GdLaCu4Sn4 (P4mm)

The starting structure is Materials Project mp-1223511.

VASP relaxed the atoms and the lattice in PBE+U, with PBE PAW potentials (Cu, Sn_d, La, Gd), a 520 eV cutoff, Gaussian smearing of 0.1 eV, U = 6 eV on Gd f and 6×6×3 k-points along the computed cell's own vectors. The spins are collinear and spin–orbit coupling is left out, so no moment has an orbital part. An atom's moment is the part within a sphere round it, so the atoms' moments needn't add up to the cell's. In a test, a search of spin orders like the one below ended with antiparallel spins for three in four known antiferromagnets, and with parallel ones for seven in eight ferromagnets.

Computing times, on virtual CPUs of a shared Intel Xeon server
Method | k-points | Work | Runs | Total CPU time
PBE+U (VASP) | 6×6×3 | 1 cell of 10 atoms, relaxed | 6 | 20 h
A total includes any relaxation, mostly from another method's geometry, and further runs for band edges, spin states, other properties or references, whose cells and meshes can differ.

The PBE+U formation energy is against the pure elements, each relaxed by the same method, and has no fitted corrections. In a test on known compounds, such values lay typically 0.05 eV per atom from measured enthalpies, and over 0.18 in one case of ten. It doesn't show whether the crystal is stable against other compounds.

The crystal is tetragonal, P4mm (No. 99), with a = 4.466 Å, c = 10.757 Å. These and the sites are of the conventional cell, and the computed one has 10 atoms.

Element | Site | Position | Spin moment in PBE+U (μB)
Cu | 1b | 1/2, 1/2, 0.6378 | 0.00
Cu | 1a | 0, 0, 0.3632 | −0.01
Cu | 2c | 0, 1/2, 0.0032 | 0.00
Sn | 1b | 1/2, 1/2, 0.8750 | 0.00
Sn | 1a | 0, 0, 0.1298 | −0.02
Sn | 2c | 0, 1/2, 0.4971 | −0.01
La | 1a | 0, 0, 0.7582 | −0.01
Gd | 1b | 1/2, 1/2, 0.2354 | 6.93

Property | Method and value
Net spin moment of the 10-atom cell | PBE+U gives 7.15 μB
Formation energy | PBE+U gives −0.409 eV/atom
Volume | PBE+U gives 21.46 Å³ per atom

In PBE+U the state given has parallel spins, and no gap or one of under 0.1 eV. Its spins started with sizes of 7 μB on Gd. The crystal was first relaxed from a start with parallel spins, and two other patterns of signs were then tried at that geometry. The first state is the one given. The nearest other had antiparallel spins that cancel, and lay within 1 meV per atom of Gd of it, above or below. So small a difference leaves the true order open. The relaxation kept the symmetry of the atoms and their starting spins. Any distortions of under 0.02 Å were then averaged out.